HfZrTaNbS8 (P2/m)

This crystal was modelled from HfZrTa2S8 (P2/m; itself made from HfS2 by substitution) by making a 1 + 1 superlattice of Ta and Nb (001) planes (on the ordered crystal's own axes).

PBE+D3(BJ): plane-wave DFT (VASP), gave the structure

Computing times, on virtual CPUs of a shared server
Method | k-points | One run
PBE+D3(BJ) (VASP) | 9×5×3 | 3.8 min on 2 CPUs
r2SCAN+rVV10 (VASP) | 9×5×3 | 4.9 min on 4 CPUs
One run is the wall time to compute the 12-atom cell from scratch, at fixed geometry with those k-points, plus any analysis of its bands, orbitals and charges, which differs between methods.

The density of states is a broadened average over interpolated bands, and can be 20% or more from the value at the Fermi level itself. The orbitals' densities at the program's own Fermi level add up to more than the PBE+D3(BJ) density of states. Two such values in three are over 10% too low, and some by half. The formation energy's elemental references include the S8 molecule.

Formation energy (eV/atom): PBE+D3(BJ) gives −1.379
Volume per atom (Å³): PBE+D3(BJ) gives 19.79
Density of states within 0.4 eV of E_F (states/eV per atom): PBE+D3(BJ) gives 0.37

It has no band gap in PBE+D3(BJ), and the states at the Fermi level are mainly Nb d, S p and Ta d.

The crystal is monoclinic (P2/m). Its primitive cell in extended XYZ format, in Å:
12
Lattice="0 -3.4467 0 -6.0109 0 0.0006 0.0278 0 -11.4605" pbc="T T T"
S -5.05 -1.723 -7.236
S -4.021 0 -9.947
S -5.038 -1.723 -1.502
S -4.064 0 -4.202
S -1.919 0 -7.258
S -0.945 -1.723 -9.958
S -1.962 0 -1.513
S -0.933 -1.723 -4.224
Zr -2.992 -1.723 -5.73
Hf -3.005 -1.723 0
Nb 0 0 0
Ta 0.014 0 -5.73